Relaxed structures: Cu5Si

In Cu5Si, every Cu atom was replaced by Li, Ni or Ag. Each began in the structure of Cu5Si, and the atoms and the lattice relaxed within its symmetry.

Cu5Si (P-62m), relaxed in mBEEF (VASP):
{"group": "P-62m", "cell": {"a": 4.374, "c": 4.138}, "sites": [["Cu", "2c", "1/3", "2/3", 0], ["Cu", "3g", 0, 0.3277, 0.5], ["Si", "1a", 0, 0, 0]]}

Cu5Si (P-62m), relaxed in LDA (SIESTA):
{"group": "P-62m", "cell": {"a": 4.34, "c": 4.073}, "sites": [["Cu", "2c", "1/3", "2/3", 0], ["Cu", "3g", 0, 0.3295, 0.5], ["Si", "1a", 0, 0, 0]]}

Li5Si (P-62m), relaxed in r2SCAN (VASP):
{"group": "P-62m", "cell": {"a": 4.897, "c": 4.577}, "sites": [["Li", "2c", "1/3", "2/3", 0], ["Li", "3g", 0, 0.2978, 0.5], ["Si", "1a", 0, 0, 0]]}

Li5Si (P-62m), relaxed in PBEsol (VASP):
{"group": "P-62m", "cell": {"a": 4.856, "c": 4.551}, "sites": [["Li", "2c", "1/3", "2/3", 0], ["Li", "3g", 0, 0.3005, 0.5], ["Si", "1a", 0, 0, 0]]}

Li5Si (P-62m), relaxed in LDA (SIESTA):
{"group": "P-62m", "cell": {"a": 4.792, "c": 4.509}, "sites": [["Li", "2c", "1/3", "2/3", 0], ["Li", "3g", 0, 0.3051, 0.5], ["Si", "1a", 0, 0, 0]]}

Ni5Si (P-62m), relaxed in mBEEF (VASP):
{"group": "P-62m", "cell": {"a": 4.226, "c": 3.982}, "sites": [["Ni", "2c", "1/3", "2/3", 0], ["Ni", "3g", 0, 0.3313, 0.5], ["Si", "1a", 0, 0, 0]]}

Ni5Si (P-62m), relaxed in LDA (SIESTA):
{"group": "P-62m", "cell": {"a": 4.202, "c": 3.953}, "sites": [["Ni", "2c", "1/3", "2/3", 0], ["Ni", "3g", 0, 0.3332, 0.5], ["Si", "1a", 0, 0, 0]]}

Ag5Si (P-62m), relaxed in r2SCAN (VASP):
{"group": "P-62m", "cell": {"a": 4.995, "c": 4.673}, "sites": [["Ag", "2c", "1/3", "2/3", 0], ["Ag", "3g", 0, 0.3243, 0.5], ["Si", "1a", 0, 0, 0]]}

Ag5Si (P-62m), relaxed in mBEEF (VASP):
{"group": "P-62m", "cell": {"a": 4.989, "c": 4.651}, "sites": [["Ag", "2c", "1/3", "2/3", 0], ["Ag", "3g", 0, 0.3223, 0.5], ["Si", "1a", 0, 0, 0]]}

Ag5Si (P-62m), relaxed in LDA (SIESTA):
{"group": "P-62m", "cell": {"a": 4.899, "c": 4.592}, "sites": [["Ag", "2c", "1/3", "2/3", 0], ["Ag", "3g", 0, 0.3265, 0.5], ["Si", "1a", 0, 0, 0]]}

Ni5Si (P-62m), held on the lattice of Cu5Si, relaxed in r2SCAN (VASP):
{"group": "P-62m", "cell": {"a": 4.398, "c": 4.139}, "sites": [["Ni", "2c", "1/3", "2/3", 0], ["Ni", "3g", 0, 0.3306, 0.5], ["Si", "1a", 0, 0, 0]]}

Ni5Si (P-62m), held on the lattice of Cu5Si, relaxed in PBEsol (VASP):
{"group": "P-62m", "cell": {"a": 4.389, "c": 4.123}, "sites": [["Ni", "2c", "1/3", "2/3", 0], ["Ni", "3g", 0, 0.3316, 0.5], ["Si", "1a", 0, 0, 0]]}

Ni5Si (P-62m), held on the lattice of Cu5Si, relaxed in mBEEF (VASP):
{"group": "P-62m", "cell": {"a": 4.373, "c": 4.136}, "sites": [["Ni", "2c", "1/3", "2/3", 0], ["Ni", "3g", 0, 0.3306, 0.5], ["Si", "1a", 0, 0, 0]]}

Ni5Si (P-62m), held on the lattice of Cu5Si, relaxed in LDA (SIESTA):
{"group": "P-62m", "cell": {"a": 4.34, "c": 4.071}, "sites": [["Ni", "2c", "1/3", "2/3", 0], ["Ni", "3g", 0, 0.333, 0.5], ["Si", "1a", 0, 0, 0]]}
